Monoclinic Sr2ZnCd3Sn2Si2 from first principles

This crystal was derived from SrZn2GeSi (I4mm) by replacing 75% of the Zn by Cd in an ordered pattern, then replacing Ge by Sn.

How was it computed?
The geometry is from r2SCAN (500 eV cutoff) under symmetry constraints. Values from PBEsol and the machine-learned potential PET-OMat-S follow a separate relaxation.

Computing times, on virtual CPUs of a shared AMD EPYC server
Method | k-points | One run
r2SCAN | 6×6×5 | 3.5 min on 1 CPU
PBEsol | 6×6×5 | 1.9 min on 1 CPU
r2SCAN+SOC | 6×6×5 | 3.5 min on 4 CPUs
HSE06 | 6×6×5 | 2.1 min on 8 CPUs
HISS | 6×6×5 | 2.3 min on 8 CPUs
PET-OMat-S | n/a | under 1 s on 1 CPU
One run is the wall time to compute the 10-atom cell from scratch, at fixed geometry with those k-points, plus any analysis of its bands, orbitals and charges, which differs between methods.

A machine-learned potential finds that this structure, once disturbed, distorts and gains at least 5 meV per atom. The density of states is a broadened average over interpolated bands, and can be 20% or more from the value at the Fermi level itself.

Where are the atoms?
The crystal is monoclinic (C2). Its primitive cell in POSCAR format:
Sr2ZnCd3Sn2Si2
1.0
-2.3283 -2.3308 -5.6443
2.3283 2.3308 -5.6443
4.6605 -4.6653 0
Si Cd Zn Sn Sr
2 3 1 2 2
Direct
0.8892 0.866 0.5113
0.366 0.3892 0.9887
0.0064 0.5064 0.25
0.5076 0.0076 0.75
0.5052 0.0052 0.25
0.0104 0.5104 0.75
0.6199 0.5989 0.9892
0.0989 0.1199 0.5108
0.0009 0.9928 0.0022
0.4928 0.5009 0.4978

What does the calculation predict?
Formation energy (eV/atom): r2SCAN gives −0.287, PBEsol gives −0.277, PET-OMat-S gives −0.247
Volume per atom (Å³): r2SCAN gives 24.52, PBEsol gives 23.78, PET-OMat-S gives 25.24
Density of states at E_F (states/eV per atom): r2SCAN gives 0.22, PBEsol gives 0.29
Highest phonon at Γ (cm⁻¹): r2SCAN gives 311, PBEsol gives 309, PET-OMat-S gives 296

It has no band gap in r2SCAN. It has none in HSE06 or HISS either.

What is known of its stability?
At 0 K, r2SCAN finds it unstable, with imaginary vibration at the zone centre (down to 56i cm⁻¹).